Relaxed structures: Na2MnCl4

Films of Na2MnCl4 with (010) faces were cut to different thicknesses. Each has the bulk's composition, and bare surfaces. The in-plane lattice was held at the bulk's, and all atoms relaxed.

The (010) surface of Na2MnCl4 (Pbam), 11.7 Å film, spin-polarized, relaxed in PBEsol (Quantum ESPRESSO):
14
Lattice="3.8102 0 0 0 6.8975 0 0 0 23.4894" pbc="T T F"
Cl 0 2.311 6.525
Na 1.905 0.612 7.092
Cl 1.905 5.004 8.031
Mn 0 3.444 8.643
Cl 1.905 1.882 9.517
Cl 0 4.461 10.92
Na 1.905 6.428 11.168
Na 1.905 2.979 12.321
Cl 0 1.012 12.569
Cl 1.905 5.33 13.973
Mn 0 6.893 14.846
Cl 1.905 1.555 15.458
Na 1.905 4.061 16.398
Cl 0 5.76 16.964
